Computed properties of Ta2MoMn (Fm-3m)

Ta2MoMn was built from Ta2MoFe (Fm-3m) by replacing Fe by Mn.

VASP relaxed the cell in r2SCAN, with PBE PAW potentials (Mn_pv, Mo_sv, Ta_pv), a 500 eV cutoff, Gaussian smearing of 0.1 eV. A copy was also relaxed with the hybrid HSE06 (VASP) and PBEsol (VASP).

Computing times, on virtual CPUs of a shared AMD EPYC server
Method | k-points | One run
r2SCAN (VASP) | 10×10×10 | not given
r2SCAN (GPAW) | 10×10×10 | 2.8 min on 2 CPUs
PBEsol (VASP) | 10×10×10 | not given
MN15-L (VASP) | 10×10×10 | not given
rSCAN (GPAW) | 10×10×10 | 2 min on 6 CPUs
HSE06 (VASP) | 8×8×8 | not given
RPA@r2SCAN (VASP) | n/a | not given
One run is the wall time to compute the 4-atom cell from scratch, at fixed geometry with those k-points, plus any analysis of its bands, orbitals and charges, which differs between methods. HSE06 (VASP) takes its exact exchange from every second k-point along each axis. The RPA's time for a cell covers about twenty starts of its program, on the primitive cell and several k-meshes, which count as one run.

The properties listed below are for a state with no moment on Mn. The formation energy's elemental references include antiferromagnetic fcc Mn. HSE06 tends to make a metal's bands too wide and its moments too large, so a GGA is often nearer to measurement. The density of states is a broadened average over interpolated bands, and can be 20% or more from the value at the Fermi level itself.

data_Ta2MoMn
_symmetry_space_group_name_H-M 'Fm-3m'
_symmetry_Int_Tables_number 225
_cell_length_a 6.28
_cell_length_b 6.28
_cell_length_c 6.28
_cell_angle_alpha 90
_cell_angle_beta 90
_cell_angle_gamma 90
loop_
_atom_site_label
_atom_site_fract_x
_atom_site_fract_y
_atom_site_fract_z
Mn1 0 0 0.5
Mo1 0 0 0
Ta1 0.25 0.25 0.25

Property | Method and value
Formation energy (eV/atom) | r2SCAN gives −0.090, HSE06 gives 0.207, PBEsol gives −0.187
Volume per atom (Å³) | r2SCAN gives 15.48, HSE06 gives 15.35, PBEsol gives 15.16
Bulk modulus (GPa) | r2SCAN gives 242, PBEsol gives 248
Density of states at E_F (states/eV per atom) | r2SCAN gives 0.71, HSE06 gives 0.64, PBEsol gives 0.69
Shear modulus (GPa) | r2SCAN gives 102, PBEsol gives 107
Debye temperature from elasticity (K) | r2SCAN gives 364, PBEsol gives 372

It has no band gap in r2SCAN, and the states at the Fermi level are mainly Mn d and Mo d. It has none in HSE06 either.

At 0 K, PBEsol finds no imaginary vibration at the zone centre. The RPA's numerical error is about 5 meV per atom in a crystal with a clear gap and 15 in one without, or at times three times that, so it doesn't resolve smaller differences. Its formation energies count from magnetic elements whose own energies can be 0.1 to 0.2 eV per atom off. In RPA@r2SCAN (VASP), at the r2SCAN geometry, this crystal's formation energy from the elements is −0.204 eV/atom.